Relaxed structures: Cd2Zn2S3Se

In Cd2Zn2S3Se, every Zn atom was replaced by Mg or Hg. Each began in the structure of Cd2Zn2S3Se, and the atoms and the lattice relaxed within its symmetry.

Cd2Zn2S3Se (Amm2), relaxed in PBEsol (our DFT code):
{"group": "Amm2", "cell": {"a": 3.963, "b": 7.98, "c": 11.432}, "sites": [["Cd", "2a", 0, 0, 0.0073], ["Cd", "2a", 0, 0, 0.4997], ["S", "2b", 0.5, 0, 0.3624], ["S", "4d", 0, 0.2484, 0.6372], ["Se", "2b", 0.5, 0, 0.8619], ["Zn", "4e", 0.5, 0.2423, 0.2472]]}

Cd2Zn2S3Se (Amm2), relaxed in LDA (CP2K):
{"group": "Amm2", "cell": {"a": 3.933, "b": 7.921, "c": 11.375}, "sites": [["Cd", "2a", 0, 0, 0.0064], ["Cd", "2a", 0, 0, 0.5], ["S", "2b", 0.5, 0, 0.3616], ["S", "4d", 0, 0.2488, 0.6381], ["Se", "2b", 0.5, 0, 0.8614], ["Zn", "4e", 0.5, 0.2421, 0.2472]]}

Cd2Mg2S3Se (Amm2), relaxed in r2SCAN (our DFT code):
{"group": "Amm2", "cell": {"a": 4.13, "b": 8.286, "c": 11.608}, "sites": [["Cd", "2a", 0, 0, 0.0061], ["Cd", "2a", 0, 0, 0.5002], ["Mg", "4e", 0.5, 0.2423, 0.2468], ["S", "2b", 0.5, 0, 0.3693], ["S", "4d", 0, 0.2488, 0.6316], ["Se", "2b", 0.5, 0, 0.8677]]}

Cd2Mg2S3Se (Amm2), relaxed in LDA (CP2K):
{"group": "Amm2", "cell": {"a": 4.108, "b": 8.236, "c": 11.437}, "sites": [["Cd", "2a", 0, 0, 0.006], ["Cd", "2a", 0, 0, 0.5], ["Mg", "4e", 0.5, 0.2423, 0.2471], ["S", "2b", 0.5, 0, 0.3712], ["S", "4d", 0, 0.2487, 0.6298], ["Se", "2b", 0.5, 0, 0.8689]]}

Cd2Hg2S3Se (Amm2), relaxed in r2SCAN (our DFT code):
{"group": "Amm2", "cell": {"a": 4.224, "b": 8.45, "c": 11.899}, "sites": [["Cd", "2a", 0, 0, 0.0071], ["Cd", "2a", 0, 0, 0.4992], ["Hg", "4e", 0.5, 0.2434, 0.247], ["S", "2b", 0.5, 0, 0.3771], ["S", "4d", 0, 0.2483, 0.6233], ["Se", "2b", 0.5, 0, 0.8759]]}

Cd2Hg2S3Se (Amm2), relaxed in PBEsol (our DFT code):
{"group": "Amm2", "cell": {"a": 4.185, "b": 8.375, "c": 11.802}, "sites": [["Cd", "2a", 0, 0, 0.0073], ["Cd", "2a", 0, 0, 0.4992], ["Hg", "4e", 0.5, 0.2431, 0.2469], ["S", "2b", 0.5, 0, 0.377], ["S", "4d", 0, 0.2482, 0.6235], ["Se", "2b", 0.5, 0, 0.8758]]}

Cd2Hg2S3Se (Amm2), relaxed in LDA (CP2K):
{"group": "Amm2", "cell": {"a": 4.156, "b": 8.324, "c": 11.728}, "sites": [["Cd", "2a", 0, 0, 0.0065], ["Cd", "2a", 0, 0, 0.4996], ["Hg", "4e", 0.5, 0.2429, 0.2471], ["S", "2b", 0.5, 0, 0.3766], ["S", "4d", 0, 0.2485, 0.6241], ["Se", "2b", 0.5, 0, 0.8751]]}
